Relaxed structures from a DFT study of Er on In's site in InP (F-43m)

They can include metastable forms and reference structures, such as a clean host or a free molecule. Learned potentials proposed many of the starting structures, and made any amorphous part.

A periodic cell (ErIn26P27), relaxed in r2SCAN+rVV10:
54
Lattice="-8.8286 0 8.8286 0 8.8286 8.8286 -8.8286 8.8286 0" pbc="T T T"
In -2.937 2.939 0.009
In -5.887 2.949 2.944
In -0.006 2.947 2.943
In -2.968 0.004 2.966
P -4.413 4.415 4.416
P -7.358 7.356 4.412
P -10.302 10.296 4.415
In -5.86 0.003 5.86
In -8.822 2.939 5.892
In -2.942 2.947 5.884
In -5.885 5.895 5.883
In -8.833 8.828 5.884
In -5.887 11.764 5.891
P -7.353 4.418 7.354
P -10.301 7.35 7.356
P -4.411 7.352 7.361
P -13.239 10.297 7.353
P -7.358 10.291 7.36
P -10.298 13.237 7.359
In -5.884 2.947 8.82
In -14.674 5.849 8.825
In -8.829 5.885 8.828
In -11.773 8.828 8.824
In -5.885 8.826 8.832
In -8.829 11.767 8.829
In -11.807 14.678 8.831
Er -8.807 17.534 8.85
P -10.302 4.418 10.305
P -7.356 7.349 10.302
P -13.242 7.354 10.3
P -16.153 10.338 10.329
P -10.298 10.29 10.3
P -4.419 10.296 10.306
P -13.256 13.214 10.306
P -7.358 13.24 10.3
P -10.394 16.091 10.391
In -11.772 5.895 11.775
In -5.889 5.879 11.768
In -14.698 8.844 11.786
In -8.825 8.826 11.773
In -11.767 11.764 11.77
In -8.835 14.678 11.811
P -10.295 7.352 13.248
P -7.353 10.295 13.241
P -16.179 13.214 13.231
P -13.242 16.17 13.242
P -13.232 10.299 13.254
P -10.303 13.211 13.265
In -11.769 8.838 14.717
In -17.652 14.678 14.68
In -11.77 14.708 14.716
P -16.09 16.09 16.094
P -10.306 10.317 16.183
P -13.22 13.211 16.184

A periodic cell (ErIn26P27, charge +2), relaxed in r2SCAN+rVV10:
54
Lattice="-8.8286 0 8.8286 0 8.8286 8.8286 -8.8286 8.8286 0" pbc="T T T"
In -2.675 2.777 0.201
Er -8.135 7.969 0.685
P -7.516 7.438 4.242
P -10.364 10.358 4.345
P -4.479 4.505 4.351
In -3.251 8.596 5.58
In -5.959 6.022 5.741
In -3.022 2.994 5.801
In -0.056 5.838 5.833
In -8.92 8.906 5.832
In -11.724 5.79 5.934
In -5.919 11.792 5.924
In -8.636 2.772 6.156
P -7.342 4.608 7.317
P -10.334 7.402 7.325
P -7.401 10.301 7.326
P -13.308 10.358 7.285
P -10.359 13.228 7.296
P -4.467 7.384 7.364
P -9.295 1.404 8.374
In -5.839 3.131 8.71
In -11.828 8.908 8.738
In -2.993 5.836 8.775
In -8.829 6.026 8.829
In -5.922 8.902 8.83
In -8.881 11.782 8.776
P -16.537 10.682 9.941
P -13.424 7.444 10.138
P -7.408 13.261 10.249
P -10.342 4.613 10.319
P -7.332 7.411 10.326
P -10.332 10.3 10.256
P -4.407 10.27 10.331
P -13.253 13.249 10.322
P -10.451 15.978 10.426
In -11.923 6.026 11.696
In -8.83 8.901 11.736
In -14.81 8.965 11.684
In -11.736 11.791 11.737
In -5.914 11.803 11.746
In -8.938 3.132 11.813
In -5.881 5.925 11.776
In -11.814 17.6 11.813
In -8.985 14.482 11.901
P -13.347 10.369 13.14
P -10.299 7.385 13.189
P -16.162 13.251 13.235
P -7.329 10.269 13.251
P -13.186 16.092 13.295
P -10.27 12.974 13.461
In -14.669 17.6 14.665
P -16.056 15.977 16.027
P -13.023 12.973 16.219
In -14.585 14.482 17.498

A periodic cell (ErIn63P64), relaxed in r2SCAN+rVV10:
128
Lattice="-11.7714 0 11.7714 0 11.7714 11.7714 -11.7714 11.7714 0" pbc="T T T"
In -2.955 2.952 0.002
In -5.881 5.879 0.005
In -5.886 2.942 2.946
In -8.828 5.886 2.943
In -2.942 5.889 2.944
In -11.769 14.727 2.958
P -4.415 4.417 4.415
P -7.357 7.359 4.413
P -10.301 10.297 4.413
P -13.247 13.241 4.414
In -8.825 2.942 5.885
In -2.946 2.942 5.884
In -11.767 5.879 5.889
In -5.886 5.89 5.885
In -14.715 8.823 5.893
In -8.83 8.829 5.885
In -11.774 11.77 5.884
In -5.883 11.763 5.888
In -8.829 14.71 5.889
In -11.774 17.65 5.884
P -7.356 4.417 7.355
P -10.3 7.356 7.356
P -4.413 7.359 7.357
P -13.243 10.299 7.358
P -7.357 10.296 7.359
P -16.188 13.241 7.354
P -10.302 13.239 7.358
P -13.246 16.183 7.356
In -5.886 2.942 8.824
In -11.77 2.952 8.817
In -14.71 5.88 8.833
In -8.827 5.888 8.828
In -2.943 5.885 8.827
In -17.649 8.823 8.827
In -11.771 8.827 8.828
In -5.886 8.828 8.831
In -14.716 11.771 8.826
In -8.829 11.77 8.829
In -2.957 11.77 8.815
In -11.773 14.713 8.827
In -5.883 14.707 8.833
In -8.825 17.644 8.827
P -10.297 4.415 10.299
P -13.241 7.355 10.301
P -7.356 7.355 10.302
P -16.184 10.299 10.299
P -10.3 10.298 10.3
P -4.413 10.295 10.304
P -19.127 13.241 10.295
P -13.243 13.24 10.299
P -7.358 13.238 10.303
P -16.186 16.182 10.296
P -10.301 16.18 10.301
P -13.243 19.124 10.299
In -11.771 5.884 11.772
In -5.887 5.879 11.768
In -14.714 8.827 11.771
In -8.828 8.827 11.771
In -17.657 11.77 11.768
In -11.771 11.77 11.771
In -5.885 11.769 11.774
In -20.583 14.727 11.772
In -14.715 14.713 11.769
In -8.827 14.712 11.774
In -11.771 17.654 11.771
In -14.74 20.568 11.779
Er -11.765 23.511 11.778
P -13.243 4.415 13.246
P -16.185 7.356 13.243
P -10.3 7.355 13.242
P -19.127 10.297 13.24
P -13.242 10.298 13.242
P -7.358 10.297 13.244
P -16.183 13.239 13.24
P -10.299 13.239 13.244
P -4.415 13.24 13.248
P -19.119 16.188 13.245
P -13.241 16.18 13.242
P -7.356 16.183 13.247
P -10.299 19.126 13.243
P -22.017 13.29 13.295
P -16.2 19.107 13.253
P -13.308 21.999 13.31
In -8.831 5.881 14.711
In -17.656 8.829 14.713
In -11.77 8.827 14.714
In -5.892 8.823 14.716
In -20.577 11.773 14.735
In -14.713 11.77 14.714
In -8.827 11.77 14.716
In -17.653 14.709 14.713
In -11.769 14.712 14.715
In -14.715 17.644 14.717
In -11.777 20.568 14.743
In -14.739 23.533 14.738
P -13.24 7.355 16.187
P -16.183 10.296 16.185
P -10.299 10.297 16.185
P -19.115 13.243 16.199
P -13.239 13.238 16.185
P -7.354 13.239 16.188
P -22.069 16.188 16.195
P -16.184 16.173 16.19
P -10.296 16.183 16.186
P -19.128 19.115 16.185
P -13.252 19.107 16.202
P -16.198 22.058 16.198
In -14.711 8.828 17.657
In -8.826 8.822 17.65
In -11.768 11.769 17.659
In -14.709 14.707 17.659
In -17.655 17.648 17.659
In -17.657 23.539 17.657
P -13.239 10.295 19.13
P -16.193 13.239 19.121
P -10.294 13.24 19.128
P -19.123 16.174 19.129
P -13.241 16.187 19.123
P -22.06 19.107 19.114
P -16.182 19.116 19.131
P -19.115 22.057 19.116
In -23.534 20.568 20.573
In -20.575 23.533 20.576
P -13.287 13.283 22.028
P -22.004 22 22.006
P -16.19 16.187 22.074
P -19.111 19.108 22.062
In -20.57 20.569 23.537

A periodic cell (ErIn26P27), relaxed in HSE06:
54
Lattice="-8.8286 0 8.8286 0 8.8286 8.8286 -8.8286 8.8286 0" pbc="T T T"
In -2.937 2.939 0.009
In -5.887 2.949 2.944
In -0.006 2.947 2.943
In -2.968 0.004 2.966
P -4.413 4.415 4.416
P -7.358 7.356 4.412
P -10.302 10.296 4.415
In -5.86 0.003 5.86
In -8.822 2.939 5.892
In -2.942 2.947 5.884
In -5.885 5.895 5.883
In -8.833 8.828 5.884
In -5.887 11.764 5.891
P -7.353 4.418 7.354
P -10.301 7.35 7.356
P -4.411 7.352 7.361
P -13.239 10.297 7.353
P -7.358 10.291 7.36
P -10.298 13.237 7.359
In -5.884 2.947 8.82
In -14.674 5.849 8.825
In -8.829 5.885 8.828
In -11.773 8.828 8.824
In -5.885 8.826 8.832
In -8.829 11.767 8.829
In -11.807 14.678 8.831
Er -8.807 17.534 8.85
P -10.302 4.418 10.305
P -7.356 7.349 10.302
P -13.242 7.354 10.3
P -16.153 10.338 10.329
P -10.298 10.29 10.3
P -4.419 10.296 10.306
P -13.256 13.214 10.306
P -7.358 13.24 10.3
P -10.394 16.091 10.391
In -11.772 5.895 11.775
In -5.889 5.879 11.768
In -14.698 8.844 11.786
In -8.825 8.826 11.773
In -11.767 11.764 11.77
In -8.835 14.678 11.811
P -10.295 7.352 13.248
P -7.353 10.295 13.241
P -16.179 13.214 13.231
P -13.242 16.17 13.242
P -13.232 10.299 13.254
P -10.303 13.211 13.265
In -11.769 8.838 14.717
In -17.652 14.678 14.68
In -11.77 14.708 14.716
P -16.09 16.09 16.094
P -10.306 10.317 16.183
P -13.22 13.211 16.184

A periodic cell (ErIn26P27, charge +2), relaxed in HSE06:
54
Lattice="-8.8286 0 8.8286 0 8.8286 8.8286 -8.8286 8.8286 0" pbc="T T T"
In -2.707 2.845 0.18
Er -8.263 8.085 0.561
P -7.508 7.408 4.28
P -4.462 4.478 4.367
P -10.347 10.344 4.356
In -3.263 8.567 5.567
In -3.004 2.971 5.823
In -0.044 5.823 5.835
In -5.929 6 5.765
In -8.904 8.894 5.848
In -5.92 11.778 5.915
In -8.652 2.843 6.122
P -7.327 4.617 7.323
P -10.332 7.394 7.326
P -13.301 10.343 7.307
P -7.395 10.299 7.333
P -10.346 13.222 7.311
P -4.457 7.381 7.375
P -9.35 1.5 8.314
In -5.85 3.112 8.716
In -2.992 5.822 8.787
In -8.824 6.029 8.834
In -11.811 8.895 8.752
In -5.911 8.908 8.834
In -8.866 11.779 8.791
P -16.581 10.706 9.9
P -13.382 7.411 10.147
P -10.337 4.618 10.331
P -7.328 7.419 10.329
P -10.324 10.298 10.261
P -4.387 10.287 10.319
P -13.263 13.237 10.322
P -7.39 13.239 10.266
P -10.466 15.966 10.437
In -11.897 6.002 11.726
In -14.778 8.845 11.711
In -8.825 8.907 11.746
In -11.742 11.777 11.737
In -8.94 3.113 11.804
In -5.881 5.919 11.777
In -5.903 11.781 11.755
In -11.807 17.615 11.806
In -8.959 14.493 11.88
P -13.352 10.344 13.134
P -10.286 7.381 13.199
P -16.165 13.237 13.223
P -7.339 10.286 13.27
P -13.2 16.121 13.283
P -10.283 13.004 13.436
In -11.741 14.64 14.745
In -14.679 17.614 14.675
P -16.045 15.964 16.016
P -13.049 13.003 16.203
In -14.606 14.493 17.525

A periodic cell (ErIn26P27), relaxed in DD-RSH-CAM:
54
Lattice="-8.8286 0 8.8286 0 8.8286 8.8286 -8.8286 8.8286 0" pbc="T T T"
In -2.937 2.939 0.009
In -5.887 2.949 2.944
In -0.006 2.947 2.943
In -2.968 0.004 2.966
P -4.413 4.415 4.416
P -7.358 7.356 4.412
P -10.302 10.296 4.415
In -5.86 0.003 5.86
In -8.822 2.939 5.892
In -2.942 2.947 5.884
In -5.885 5.895 5.883
In -8.833 8.828 5.884
In -5.887 11.764 5.891
P -7.353 4.418 7.354
P -10.301 7.35 7.356
P -4.411 7.352 7.361
P -13.239 10.297 7.353
P -7.358 10.291 7.36
P -10.298 13.237 7.359
In -5.884 2.947 8.82
In -14.674 5.849 8.825
In -8.829 5.885 8.828
In -11.773 8.828 8.824
In -5.885 8.826 8.832
In -8.829 11.767 8.829
In -11.807 14.678 8.831
Er -8.807 17.534 8.85
P -10.302 4.418 10.305
P -7.356 7.349 10.302
P -13.242 7.354 10.3
P -16.153 10.338 10.329
P -10.298 10.29 10.3
P -4.419 10.296 10.306
P -13.256 13.214 10.306
P -7.358 13.24 10.3
P -10.394 16.091 10.391
In -11.772 5.895 11.775
In -5.889 5.879 11.768
In -14.698 8.844 11.786
In -8.825 8.826 11.773
In -11.767 11.764 11.77
In -8.835 14.678 11.811
P -10.295 7.352 13.248
P -7.353 10.295 13.241
P -16.179 13.214 13.231
P -13.242 16.17 13.242
P -13.232 10.299 13.254
P -10.303 13.211 13.265
In -11.769 8.838 14.717
In -17.652 14.678 14.68
In -11.77 14.708 14.716
P -16.09 16.09 16.094
P -10.306 10.317 16.183
P -13.22 13.211 16.184

A periodic cell (ErIn26P27, charge +2), relaxed in DD-RSH-CAM:
54
Lattice="-8.8286 0 8.8286 0 8.8286 8.8286 -8.8286 8.8286 0" pbc="T T T"
In -2.659 2.787 0.198
Er -8.162 7.978 0.659
P -7.515 7.431 4.236
P -4.48 4.493 4.349
P -10.359 10.355 4.346
In -3.263 8.581 5.568
In -5.947 6.027 5.737
In -3.019 2.987 5.804
In -0.05 5.836 5.836
In -8.915 8.897 5.83
In -5.921 11.795 5.931
In -8.639 2.783 6.172
P -7.331 4.62 7.307
P -10.335 7.398 7.324
P -7.406 10.299 7.329
P -13.307 10.355 7.291
P -10.356 13.226 7.301
P -4.466 7.385 7.372
P -9.306 1.391 8.361
In -5.849 3.125 8.708
In -11.829 8.898 8.742
In -2.99 5.834 8.781
In -8.832 6.018 8.827
In -5.92 8.909 8.834
In -8.872 11.789 8.786
P -16.551 10.685 9.928
P -13.429 7.437 10.14
P -10.351 4.624 10.33
P -7.337 7.411 10.322
P -10.33 10.299 10.25
P -4.393 10.285 10.321
P -13.257 13.243 10.32
P -7.402 13.278 10.254
P -10.456 15.977 10.43
In -11.927 6.03 11.708
In -8.826 8.908 11.738
In -14.803 8.953 11.69
In -11.727 11.793 11.736
In -5.919 11.796 11.74
In -8.942 3.127 11.804
In -5.88 5.923 11.777
In -11.811 17.607 11.807
In -8.992 14.478 11.903
P -13.343 10.38 13.143
P -10.29 7.386 13.189
P -16.165 13.246 13.23
P -7.339 10.285 13.265
P -13.186 16.103 13.295
P -10.265 12.966 13.473
In -14.675 17.607 14.668
In -11.727 14.617 14.759
P -16.051 15.976 16.023
P -13.011 12.965 16.221
In -14.582 14.478 17.492
